Computed properties of LaYTi2O6 (Fm-3m)

This crystal was modelled from LaYAl2O6 (Fm-3m; itself made from LaAlO3 by substitution) by replacing Al by Ti.

How was it computed?
Structure relaxed by PBEsol in the program VASP. Relaxed separately: the machine-learned potential MACE-MPA-0.

Computing times, on virtual CPUs of a shared server
Method | k-points | One run
PBEsol (VASP) | 8×8×8 | 2.9 min on 1 CPU
rSCAN (VASP) | 8×8×8 | 5.8 min on 1 CPU
MACE-MPA-0 | n/a | under 1 s on 1 CPU
One run is the wall time to compute the 10-atom cell from scratch, at fixed geometry with those k-points, plus any analysis of its bands, orbitals and charges, which differs between methods.

A machine-learned potential finds that this structure, once disturbed, distorts and gains at least 123 meV per atom. The density of states is a broadened average over interpolated bands, and can be 20% or more from the value at the Fermi level itself.

Where are the atoms?
The crystal is cubic (Fm-3m). Its primitive cell in extended XYZ format, in Å:
10
Lattice="0 3.8755 3.8755 3.8755 0 3.8755 3.8755 3.8755 0" pbc="T T T"
O 1.938 3.876 1.938
O 1.938 1.938 3.876
O 3.876 1.938 1.938
O 1.938 0 1.938
O 1.938 1.938 0
O 0 1.938 1.938
Ti 1.938 1.938 1.938
Ti 5.813 5.813 5.813
Y 0 0 0
La 3.876 3.876 3.876

What is known of its stability?
At 0 K, MACE-MPA-0 finds it unstable, with imaginary vibration at the zone centre (down to 218i cm⁻¹).

What does the calculation predict?
Method | Formation energy (eV/atom) | Volume per atom (Å³) | Bulk modulus (GPa) | Density of states at E_F (states/eV per atom)
PBEsol | −3.220 | 11.64 | n/a | 0.39
MACE-MPA-0 | −3.235 | 12.12 | 214 | n/a

It has no band gap in PBEsol.